Monoclinic W3SnSe3Te5 from first principles

W3SnSe3Te5 was derived from W3MoSe3Te5 (Pm; itself made from WTe2 by substitution) by replacing Mo by Sn.

Method
r2SCAN+D3(BJ): meta-GGA DFT (VASP), gave the structure
PBE+D3(BJ): plane-wave DFT (VASP), relaxed for itself

Computing times, on virtual CPUs of a shared server
Method | k-points | One run
r2SCAN+D3(BJ) (VASP) | 5×9×2 | 4.9 min on 2 CPUs
PBE+D3(BJ) (VASP) | 5×9×2 | 3.7 min on 1 CPU
r2SCAN+rVV10 (VASP) | 5×9×2 | 14 min on 2 CPUs
One run is the wall time to compute the 12-atom cell from scratch, at fixed geometry with those k-points, plus any analysis of its bands, orbitals and charges, which differs between methods.

The density of states is a broadened average over interpolated bands, and can be 20% or more from the value at the Fermi level itself.

Properties
Property | r2SCAN+D3(BJ) | PBE+D3(BJ)
Formation energy (eV/atom) | −0.113 | −0.099
Volume per atom (Å³) | 24.99 | 23.99
Density of states within 0.4 eV of E_F (states/eV per atom) | 0.37 | 0.43

It has no band gap in r2SCAN+D3(BJ), and the states at the Fermi level are mainly W d and Te p.

Structure
The crystal is monoclinic (Pm). Its primitive cell in POSCAR format:
W3SnSe3Te5
1.0
0 6.1391 -0.1086
3.456 0 0
0 -0.7137 -14.1217
Se Sn Te W
3 1 5 3
Direct
0.2253 0.5 0.9212
0.3023 0.5 0.359
0.9042 0.5 0.1393
0.9905 0.5 0.5083
0.7119 0 0.3757
0.7147 0 0.8624
0.1825 0 0.6778
0.3944 0 0.1205
0.5986 0.5 0.6119
0.9942 0 0.0162
0.6266 0.5 0.0029
0.3548 0 0.4952